TiNb3 (P4/mmm)

TiNb3 was modelled from TiW3 (P4/mmm; itself made from W by substitution) by replacing W by Nb.

PBEsol: plane-wave DFT (our DFT code), gave the structure
PET-MAD-S 1.6: machine-learned potential, relaxed for itself

Computing times, on virtual CPUs of a shared Intel Xeon (Granite Rapids) server
Method | k-points | One run
PBEsol (our DFT code) | 12×12×6 | 25 s on 1 CPU
r2SCAN (our DFT code) | 12×12×6 | 56 s on 1 CPU
PET-MAD-S 1.6 | n/a | under 1 s on 1 CPU
One run is the wall time to compute the 4-atom cell from scratch, at fixed geometry with those k-points, plus any analysis of its bands, orbitals and charges, which differs between methods.

The plasma energy is the unscreened one, from the bands' slopes on the Fermi surface, which was sampled on a fine grid of its own, and not on the k-mesh. It is not the plasmon's energy, which is shifted by transitions between bands. Among metals that have been measured, Drude fits to optical data mostly come within 10% of such values for simple and noble metals. They are up to about 40% lower for transition metals and their compounds, and lower still for strongly correlated ones. The mean over directions is a root mean square. The product ρλ of resistivity and mean free path follows from the Fermi surface alone, which was sampled on a fine grid of its own, and not on the k-mesh. It assumes one mean free path λ for all electrons, and gives neither ρ nor λ by itself. The smaller it is, the less resistivity a thin film's or wire's surfaces add. As a guide to real films it is rough: among metals that have been measured, fits to resistivity against thickness match it for some, and are larger for most, at times tenfold. The mean over directions is a harmonic one.

The crystal is tetragonal, P4/mmm (No. 123), with a = 3.258 Å, c = 6.487 Å. Its sites are Ti 1a (0, 0, 0); Nb 2h (1/2, 1/2, 0.253), 1b (0, 0, 1/2).

At 0 K, PBEsol finds an imaginary vibration in a supercell of 72 atoms, which may only come from too few k-points, though PBEsol in the program VASP finds no imaginary vibration at the zone centre. In PBEsol it is unstable against its elements.

Formation energy (eV/atom): PBEsol gives 0.027, PET-MAD-S 1.6 gives 0.033
Volume per atom (Å³): PBEsol gives 17.22, PET-MAD-S 1.6 gives 17.93
Drude plasma energy (mean over directions), in eV: PBEsol gives 7.18
Resistivity times mean free path, ρλ (mean over directions), in 10⁻¹⁶ Ω m²: PBEsol gives 4.59

It has no band gap in PBEsol, and the states at the Fermi level are mainly Nb d and Ti d.